Relaxed structures: TiS2

A uniaxial stress strained TiS2 along [11-20]. Positive strain is tensile. The atoms and the rest of the lattice relaxed, so that the only stress is the imposed one.

TiS2 (P-3m1), +0.75% uniaxial strain along [11-20], relaxed in PBE+D3(BJ) (VASP):
{"group": "C2/m", "cell": {"a": 5.805, "b": 3.382, "c": 5.506, "beta": 90.14}, "sites": [["S", "4i", 0.1666, 0.5, 0.259], ["Ti", "2a", 0, 0, 0]]}

TiS2 (P-3m1), +1.5% uniaxial strain along [11-20], relaxed in PBE+D3(BJ) (VASP):
{"group": "C2/m", "cell": {"a": 5.797, "b": 3.407, "c": 5.499, "beta": 90.27}, "sites": [["S", "4i", 0.1666, 0.5, 0.2585], ["Ti", "2a", 0, 0, 0]]}

TiS2 (P-3m1), +2.25% uniaxial strain along [11-20], relaxed in PBE+D3(BJ) (VASP):
{"group": "C2/m", "cell": {"a": 5.788, "b": 3.432, "c": 5.493, "beta": 90.4}, "sites": [["S", "4i", 0.1665, 0.5, 0.2581], ["Ti", "2a", 0, 0, 0]]}

TiS2 (P-3m1), +2.25% uniaxial strain along [11-20], other dimensions held, relaxed in PBE+D3(BJ) (VASP):
{"group": "C2/m", "cell": {"a": 5.813, "b": 3.432, "c": 5.512, "beta": 90.0}, "sites": [["S", "4i", 0.1652, 0.5, 0.7432], ["Ti", "2a", 0, 0, 0]]}
